Relaxed structures: Cr3FeCo4

The Fe and Cr atoms of Cr3FeCo4 were arranged in different patterns on the sites that they share. All patterns used one cell of 16 atoms with 8 of these sites, and the atoms and the lattice relaxed.

Cr3FeCo4 (Fmm2), relaxed in r2SCAN (VASP):
{"group": "Fmm2", "cell": {"a": 4.876, "b": 7.884, "c": 8.591}, "sites": [["Co", "8b", 0.25, 0.25, 0.2099], ["Co", "8d", 0.2483, 0, 0.0428], ["Cr", "4a", 0, 0, 0.7902], ["Cr", "8c", 0, 0.245, 0.4576], ["Fe", "4a", 0, 0, 0.2893]]}

Cr3FeCo4 (Fmm2), relaxed in PBEsol (VASP):
{"group": "Fmm2", "cell": {"a": 4.871, "b": 7.86, "c": 8.558}, "sites": [["Co", "8b", 0.25, 0.25, 0.2101], ["Co", "8d", 0.2481, 0, 0.0423], ["Cr", "4a", 0, 0, 0.7897], ["Cr", "8c", 0, 0.2448, 0.4581], ["Fe", "4a", 0, 0, 0.2892]]}

Cr3FeCo4 (P21/m), relaxed in PBEsol (VASP):
{"group": "P2_1/m", "cell": {"a": 5.809, "b": 4.869, "c": 5.815, "beta": 94.97}, "sites": [["Co", "4f", 0.0423, 0.5013, 0.7113], ["Co", "4f", 0.4597, 0.5004, 0.7932], ["Cr", "2e", 0.2049, 0.25, 0.0381], ["Cr", "2e", 0.2879, 0.75, 0.4538], ["Cr", "2e", 0.2915, 0.25, 0.462], ["Fe", "2e", 0.2112, 0.75, 0.0402]]}

Cr3FeCo4 (Pmm2), relaxed in r2SCAN (VASP):
{"group": "Pmm2", "cell": {"a": 3.934, "b": 4.882, "c": 4.3}, "sites": [["Co", "2g", 0, 0.2463, 0.3329], ["Co", "2h", 0.5, 0.2454, 0.6668], ["Cr", "1b", 0, 0.5, 0.8246], ["Cr", "1c", 0.5, 0, 0.157], ["Cr", "1d", 0.5, 0.5, 0.1697], ["Fe", "1a", 0, 0, 0.8295]]}

Cr3FeCo4 (Pmm2), relaxed in PBEsol (VASP):
{"group": "Pmm2", "cell": {"a": 3.923, "b": 4.875, "c": 4.284}, "sites": [["Co", "2g", 0, 0.2464, 0.3321], ["Co", "2h", 0.5, 0.2456, 0.6673], ["Cr", "1b", 0, 0.5, 0.8239], ["Cr", "1c", 0.5, 0, 0.1575], ["Cr", "1d", 0.5, 0.5, 0.1707], ["Fe", "1a", 0, 0, 0.8293]]}

Cr3FeCo4 (P2/m), relaxed in PBEsol (VASP):
{"group": "P2/m", "cell": {"a": 5.805, "b": 4.871, "c": 5.821, "beta": 94.99}, "sites": [["Co", "4o", 0.2119, 0.246, 0.0423], ["Co", "4o", 0.2928, 0.245, 0.4591], ["Cr", "2m", 0.0492, 0, 0.7117], ["Cr", "2n", 0.0381, 0.5, 0.7127], ["Cr", "2n", 0.4579, 0.5, 0.7847], ["Fe", "2m", 0.4578, 0, 0.7924]]}
